Relaxed structures: TiPtSe4

Hydrostatic pressure was applied to TiPtSe4. The atoms and the lattice relaxed at each pressure.

TiPtSe4 (P2/m), at 2 GPa, relaxed in r2SCAN+D3(BJ) (VASP):
{"group": "P2/m", "cell": {"a": 5.691, "b": 3.626, "c": 6.059, "beta": 91.54}, "sites": [["Pt", "1a", 0, 0, 0], ["Se", "2m", 0.265, 0, 0.6699], ["Se", "2n", 0.2545, 0.5, 0.1636], ["Ti", "1f", 0, 0.5, 0.5]]}

TiPtSe4 (P2/m), at 2 GPa, relaxed in PBE+D3(BJ) (GPAW):
{"group": "P2/m", "cell": {"a": 5.5, "b": 3.621, "c": 5.991, "beta": 91.74}, "sites": [["Pt", "1a", 0, 0, 0], ["Se", "2m", 0.2796, 0, 0.6665], ["Se", "2n", 0.2675, 0.5, 0.1649], ["Ti", "1f", 0, 0.5, 0.5]]}

TiPtSe4 (P2/m), at 2 GPa, relaxed in LDA (SIESTA):
{"group": "P2/m", "cell": {"a": 5.537, "b": 3.605, "c": 5.948, "beta": 91.79}, "sites": [["Pt", "1a", 0, 0, 0], ["Se", "2m", 0.278, 0, 0.6659], ["Se", "2n", 0.2683, 0.5, 0.1656], ["Ti", "1f", 0, 0.5, 0.5]]}

TiPtSe4 (P2/m), at 4 GPa, relaxed in r2SCAN+D3(BJ) (VASP):
{"group": "P2/m", "cell": {"a": 5.553, "b": 3.609, "c": 6.017, "beta": 91.65}, "sites": [["Pt", "1a", 0, 0, 0], ["Se", "2m", 0.2718, 0, 0.6693], ["Se", "2n", 0.2608, 0.5, 0.1644], ["Ti", "1f", 0, 0.5, 0.5]]}

TiPtSe4 (P2/m), at 4 GPa, relaxed in PBE+D3(BJ) (GPAW):
{"group": "P2/m", "cell": {"a": 5.425, "b": 3.599, "c": 5.927, "beta": 91.89}, "sites": [["Pt", "1a", 0, 0, 0], ["Se", "2m", 0.285, 0, 0.6652], ["Se", "2n", 0.2725, 0.5, 0.1653], ["Ti", "1f", 0, 0.5, 0.5]]}

TiPtSe4 (P2/m), at 4 GPa, relaxed in LDA (SIESTA):
{"group": "P2/m", "cell": {"a": 5.472, "b": 3.585, "c": 5.893, "beta": 91.95}, "sites": [["Pt", "1a", 0, 0, 0], ["Se", "2m", 0.2824, 0, 0.6651], ["Se", "2n", 0.2726, 0.5, 0.1661], ["Ti", "1f", 0, 0.5, 0.5]]}

TiPtSe4 (P2/m), at 8 GPa, relaxed in r2SCAN+D3(BJ) (VASP):
{"group": "P2/m", "cell": {"a": 5.398, "b": 3.575, "c": 5.929, "beta": 91.86}, "sites": [["Pt", "1a", 0, 0, 0], ["Se", "2m", 0.2809, 0, 0.668], ["Se", "2n", 0.2694, 0.5, 0.1655], ["Ti", "1f", 0, 0.5, 0.5]]}

TiPtSe4 (P2/m), at 8 GPa, relaxed in PBE+D3(BJ) (GPAW):
{"group": "P2/m", "cell": {"a": 5.337, "b": 3.559, "c": 5.804, "beta": 92.19}, "sites": [["Pt", "1a", 0, 0, 0], ["Se", "2m", 0.2928, 0, 0.6631], ["Se", "2n", 0.2798, 0.5, 0.1659], ["Ti", "1f", 0, 0.5, 0.5]]}

TiPtSe4 (P2/m), at 8 GPa, relaxed in LDA (SIESTA):
{"group": "P2/m", "cell": {"a": 5.398, "b": 3.548, "c": 5.788, "beta": 92.25}, "sites": [["Pt", "1a", 0, 0, 0], ["Se", "2m", 0.2882, 0, 0.6638], ["Se", "2n", 0.2785, 0.5, 0.1669], ["Ti", "1f", 0, 0.5, 0.5]]}
